Relaxed structures: Y2Pt3PdGa2

In Y2Pt3PdGa2, every Y atom was replaced by Nd, Er or Lu. Each began in the structure of Y2Pt3PdGa2, and the atoms and the lattice relaxed within its symmetry.

Y2Pt3PdGa2 (P3m1), relaxed in PBEsol (VASP):
{"group": "P3m1", "cell": {"a": 4.331, "c": 8.976}, "sites": [["Ga", "1c", "2/3", "1/3", 0.25], ["Ga", "1c", "2/3", "1/3", 0.7555], ["Pd", "1a", 0, 0, 0.6661], ["Pt", "1a", 0, 0, 0.3344], ["Pt", "1b", "1/3", "2/3", 0.1656], ["Pt", "1b", "1/3", "2/3", 0.8289], ["Y", "1a", 0, 0, 0.9996], ["Y", "1b", "1/3", "2/3", 0.4973]]}

Y2Pt3PdGa2 (P3m1), relaxed in LDA (our DFT code):
{"group": "P3m1", "cell": {"a": 4.293, "c": 8.904}, "sites": [["Ga", "1c", "2/3", "1/3", 0.25], ["Ga", "1c", "2/3", "1/3", 0.755], ["Pd", "1a", 0, 0, 0.6659], ["Pt", "1a", 0, 0, 0.3348], ["Pt", "1b", "1/3", "2/3", 0.1654], ["Pt", "1b", "1/3", "2/3", 0.8291], ["Y", "1a", 0, 0, 0.9993], ["Y", "1b", "1/3", "2/3", 0.4978]]}

Lu2Pt3PdGa2 (P3m1), relaxed in PBEsol (VASP):
{"group": "P3m1", "cell": {"a": 4.304, "c": 8.832}, "sites": [["Ga", "1c", "2/3", "1/3", 0.2504], ["Ga", "1c", "2/3", "1/3", 0.7548], ["Lu", "1a", 0, 0, 0.9998], ["Lu", "1b", "1/3", "2/3", 0.4971], ["Pd", "1a", 0, 0, 0.6639], ["Pt", "1a", 0, 0, 0.3373], ["Pt", "1b", "1/3", "2/3", 0.162], ["Pt", "1b", "1/3", "2/3", 0.8321]]}

Lu2Pt3PdGa2 (P3m1), relaxed in LDA (our DFT code):
{"group": "P3m1", "cell": {"a": 4.261, "c": 8.747}, "sites": [["Ga", "1c", "2/3", "1/3", 0.2505], ["Ga", "1c", "2/3", "1/3", 0.7541], ["Lu", "1a", 0, 0, 0.9996], ["Lu", "1b", "1/3", "2/3", 0.4976], ["Pd", "1a", 0, 0, 0.6636], ["Pt", "1a", 0, 0, 0.338], ["Pt", "1b", "1/3", "2/3", 0.1617], ["Pt", "1b", "1/3", "2/3", 0.8325]]}
